NbWIrO9 (P3m1)

The starting structure is that of IrO3 (Pm-3m), with 1/3 of the Ir replaced by Nb and 1/3 of the Ir replaced by W in one ordered arrangement.

How was it computed?
r2SCAN: meta-GGA DFT (our DFT code), gave the structure
HSE06: hybrid DFT (our DFT code), relaxed for itself
PET-OMat-S: machine-learned potential, relaxed for itself

Computing times, on virtual CPUs of a shared AMD EPYC server
Method | k-points | One run
r2SCAN (our DFT code) | 7×7×5 | 67 s on 1 CPU
r2SCAN (VASP) | 7×7×5 | not given
r2SCAN-L (VASP) | 7×7×5 | not given
r2SCAN (our DFT code, second run) | 7×7×5 | 44 s on 1 CPU
HSE06 (our DFT code) | 7×7×5 | 97 s on 6 CPUs
PET-OMat-S | n/a | under 1 s on 1 CPU
One run is the wall time to compute the 12-atom cell from scratch, at fixed geometry with those k-points, plus any analysis of its bands, orbitals and charges, which differs between methods.

HSE06 tends to make a metal's bands too wide and its moments too large, so a GGA is often nearer to measurement. The density of states is a broadened average over interpolated bands, and can be 20% or more from the value at the Fermi level itself.

What does the calculation predict?
Property | r2SCAN | HSE06 | PET-OMat-S
Formation energy (eV/atom) | −1.719 | −1.463 | n/a
Volume per atom (Å³) | 13.83 | 13.62 | 14.47
Bulk modulus (GPa) | n/a | n/a | 197
Density of states within 0.4 eV of E_F (states/eV per atom) | 0.33 | 0.24 | n/a

It has no band gap in r2SCAN, and the states at the Fermi level are mainly O p and Ir d. It has none in HSE06 either.

What is known of its stability?
At 0 K, PET-OMat-S finds a vibration that is very soft or unstable.

Where are the atoms?
The crystal is trigonal (P3m1). Its primitive cell in extended XYZ format, in Å:
12
Lattice="5.3754 0 0 -2.6877 4.6552 0 0 0 6.6326" pbc="T T T"
O 1.313 0.758 4.369
O 1.324 2.339 0.042
O 0 4.633 0.042
O 1.356 3.887 2.239
O 4.063 0.758 4.369
O 2.688 3.14 4.369
O -1.324 2.339 0.042
O -1.356 3.887 2.239
O 0 1.537 2.239
Nb 2.688 1.552 5.521
W 0 3.103 1.073
Ir 0 0 3.303